Relaxed structures: GeSiCSn

In GeSiCSn, every Ge atom was replaced by Zr or Pb. Each began in the structure of GeSiCSn, and the atoms and the lattice relaxed within its symmetry.

GeSiCSn (P3m1), unstable to distortion according to a learned potential, relaxed in rev-vdW-DF2 (Quantum ESPRESSO):
{"group": "P3m1", "cell": {"a": 3.293, "c": 23.137}, "sites": [["C", "1b", "1/3", "2/3", 0.0414], ["C", "1b", "1/3", "2/3", 0.7536], ["C", "1c", "2/3", "1/3", 0.1453], ["Ge", "1a", 0, 0, 0.3682], ["Ge", "1a", 0, 0, 0.8902], ["Ge", "1c", "2/3", "1/3", 0.6179], ["Si", "1b", "1/3", "2/3", 0.1236], ["Si", "1b", "1/3", "2/3", 0.8346], ["Si", "1c", "2/3", "1/3", 0.7259], ["Sn", "1a", 0, 0, 0.0047], ["Sn", "1a", 0, 0, 0.4946], ["Sn", "1c", "2/3", "1/3", 0.2463]]}

PbSiCSn (P3m1), unstable to distortion according to a learned potential, relaxed in rev-vdW-DF2 (Quantum ESPRESSO):
{"group": "P3m1", "cell": {"a": 3.254, "c": 26.818}, "sites": [["C", "1b", "1/3", "2/3", 0.0691], ["C", "1b", "1/3", "2/3", 0.7281], ["C", "1c", "2/3", "1/3", 0.1595], ["Pb", "1a", 0, 0, 0.3664], ["Pb", "1a", 0, 0, 0.9179], ["Pb", "1c", "2/3", "1/3", 0.6002], ["Si", "1b", "1/3", "2/3", 0.1384], ["Si", "1b", "1/3", "2/3", 0.7997], ["Si", "1c", "2/3", "1/3", 0.7069], ["Sn", "1a", 0, 0, 0.0308], ["Sn", "1a", 0, 0, 0.4856], ["Sn", "1c", "2/3", "1/3", 0.2437]]}

ZrSiCSn (P3m1), held on the lattice of GeSiCSn, relaxed in rev-vdW-DF2 (Quantum ESPRESSO):
{"group": "P3m1", "cell": {"a": 3.294, "c": 23.132}, "sites": [["C", "1b", "1/3", "2/3", 0.0666], ["C", "1b", "1/3", "2/3", 0.7317], ["C", "1c", "2/3", "1/3", 0.1693], ["Si", "1b", "1/3", "2/3", 0.145], ["Si", "1b", "1/3", "2/3", 0.8113], ["Si", "1c", "2/3", "1/3", 0.7044], ["Sn", "1a", 0, 0, 0.0251], ["Sn", "1a", 0, 0, 0.4831], ["Sn", "1c", "2/3", "1/3", 0.2629], ["Zr", "1a", 0, 0, 0.3616], ["Zr", "1a", 0, 0, 0.898], ["Zr", "1c", "2/3", "1/3", 0.5872]]}
